Relaxed structures: InGaSeTe

The amount of P in InGaSeTe was varied, by putting it in place of one Te atom (next to 3 In) in cells of 32 and 16 atoms. In each cell the atoms and the lattice relaxed.

InGaSeTe (P3m1), relaxed in PBE+D3(BJ) (VASP):
{"group": "P3m1", "cell": {"a": 4.055, "c": 16.701}, "sites": [["Ga", "1b", "1/3", "2/3", 0.332], ["Ga", "1c", "2/3", "1/3", 0.8321], ["In", "1b", "1/3", "2/3", 0.1757], ["In", "1c", "2/3", "1/3", 0.6744], ["Se", "1b", "1/3", "2/3", 0.598], ["Se", "1b", "1/3", "2/3", 0.8949], ["Te", "1c", "2/3", "1/3", 0.0834], ["Te", "1c", "2/3", "1/3", 0.4095]]}

P substituting for Te (next to 3 In) in InGaSeTe (P3m1), 12.5% P, spin-polarized, relaxed in PBE+D3(BJ) (VASP):
{"group": "P3m1", "cell": {"a": 8.047, "c": 16.661}, "sites": [["Ga", "1a", 0, 0, 0.8344], ["Ga", "1b", "1/3", "2/3", 0.332], ["Ga", "3d", 0.3314, 0.1657, 0.328], ["Ga", "3d", 0.5003, 0.0006, 0.8336], ["In", "1a", 0, 0, 0.6764], ["In", "1b", "1/3", "2/3", 0.1757], ["In", "3d", 0.3042, 0.1521, 0.1712], ["In", "3d", 0.5002, 0.0004, 0.6757], ["P", "1a", 0, 0, 0.0896], ["Se", "1b", "1/3", "2/3", 0.5985], ["Se", "1b", "1/3", "2/3", 0.8969], ["Se", "3d", 0.3328, 0.1664, 0.5984], ["Se", "3d", 0.333, 0.1665, 0.898], ["Te", "1a", 0, 0, 0.409], ["Te", "3d", 0.5013, 0.0025, 0.4072], ["Te", "3d", 0.5015, 0.003, 0.0838]]}

P substituting for Te (next to 3 In) in InGaSeTe (P3m1), 25% P, spin-polarized, relaxed in PBE+D3(BJ) (VASP):
16
Lattice="4.0182 0 0 -2.0091 3.4799 0 0 0 32.7653" pbc="T T T"
P 2.009 1.16 1.502
In 0 2.32 2.452
Ga 0 2.32 5.139
Te 2.009 1.16 6.45
Se 0 2.32 9.583
In 2.009 1.16 10.882
Ga 2.009 1.16 13.514
Se 0 2.32 14.592
Te 2.009 1.16 17.75
In 0 2.32 19.324
Ga 0 2.32 21.932
Te 2.009 1.16 23.239
Se 0 2.32 26.379
In 2.009 1.16 27.686
Ga 2.009 1.16 30.319
Se 0 2.32 31.38
